Hexagonal GaAlBi2 from first principles

GaAlBi2 was modelled from GaAlN2 (P63mc; itself made from GaN by substitution) by replacing N by Bi.

VASP relaxed the cell in r2SCAN+D3(BJ), with PBE PAW potentials (Al, Ga_d, Bi_d), a 520 eV cutoff, Gaussian smearing of 0.1 eV. That geometry also served for mTASK (VASP) and LDA (Quantum ESPRESSO). A copy was also relaxed with rev-vdW-DF2 (VASP).

Computing times, on virtual CPUs of a shared Intel Xeon server
Method | k-points | One run
r2SCAN+D3(BJ) (VASP) | 10×10×3 | not given
rev-vdW-DF2 (VASP) | 10×10×3 | not given
LDA (Quantum ESPRESSO) | 10×10×3 | 6.1 min on 4 CPUs
r2SCAN (VASP) | 10×10×3 | not given
mTASK (VASP) | 10×10×3 | not given
HSE06+D3(BJ) (VASP) | 10×10×4 | not given
One run is the wall time to compute the 8-atom cell from scratch, at fixed geometry with those k-points, plus any analysis of its bands, orbitals and charges, which differs between methods. HSE06+D3(BJ) (VASP) takes its exact exchange from every second k-point along each axis.

A machine-learned potential finds that this structure, once disturbed, distorts and gains at least 27 meV per atom. mTASK is a more strongly nonlocal form of the meta-GGA TASK, made for the gaps of low-dimensional materials. The density of states is a broadened average over interpolated bands, and can be 20% or more from the value at the Fermi level itself.

data_GaAlBi2
_symmetry_space_group_name_H-M 'P63mc'
_symmetry_Int_Tables_number 186
_cell_length_a 4.355
_cell_length_b 4.355
_cell_length_c 14.539
_cell_angle_alpha 90
_cell_angle_beta 90
_cell_angle_gamma 120
loop_
_atom_site_label
_atom_site_fract_x
_atom_site_fract_y
_atom_site_fract_z
Bi1 0.6667 0.3333 0.362
Bi2 0 0 0.0942
Al1 0 0 0.2838
Ga1 0.6667 0.3333 0.0199

Property | r2SCAN+D3(BJ) | rev-vdW-DF2 | mTASK | LDA
Formation energy (eV/atom) | 0.232 | 0.205 | n/a | n/a
Volume per atom (Å³) | 29.85 | 30.10 | n/a | n/a
Density of states at E_F (states/eV per atom) | 0.37 | 0.60 | 0.27 | 0.45

It has no band gap in r2SCAN+D3(BJ). It has none in HSE06+D3(BJ) either. With 14×14×4 k-points in place of 10×10×3, r2SCAN+D3(BJ) gives a density of states at E_F of 0.40 states/eV per atom.

In r2SCAN+D3(BJ) it is unstable against its elements.